Relaxed structures: LiZnP

In LiZnP, a fraction x of the P atoms was replaced by Sb. Every composition used one cell of 12 atoms with 4 of these sites, and the atoms and the lattice relaxed.

Li2Zn2SbP (P-4m2), relaxed in PBEsol (VASP):
{"group": "P-4m2", "cell": {"a": 4.212, "c": 6.074}, "sites": [["Li", "2g", 0, 0.5, 0.7246], ["P", "1c", 0.5, 0.5, 0.5], ["Sb", "1a", 0, 0, 0], ["Zn", "2g", 0, 0.5, 0.2684]]}

Li2Zn2SbP (P-4m2), relaxed in PBEsol+D3(BJ) (GPAW):
{"group": "P-4m2", "cell": {"a": 4.145, "c": 5.984}, "sites": [["Li", "2g", 0, 0.5, 0.7263], ["P", "1c", 0.5, 0.5, 0.5], ["Sb", "1a", 0, 0, 0], ["Zn", "2g", 0, 0.5, 0.2695]]}

Li2Zn2SbP (P-4m2), relaxed in r2SCAN (GPAW):
{"group": "P-4m2", "cell": {"a": 4.242, "c": 6.1}, "sites": [["Li", "2g", 0, 0.5, 0.725], ["P", "1c", 0.5, 0.5, 0.5], ["Sb", "1a", 0, 0, 0], ["Zn", "2g", 0, 0.5, 0.2669]]}

LiZnSb (F-43m), relaxed in PBEsol+D3(BJ) (GPAW):
{"group": "F-43m", "cell": {"a": 6.191}, "sites": [["Li", "4c", 0.25, 0.25, 0.25], ["Sb", "4a", 0, 0, 0], ["Zn", "4d", 0.25, 0.25, 0.75]]}
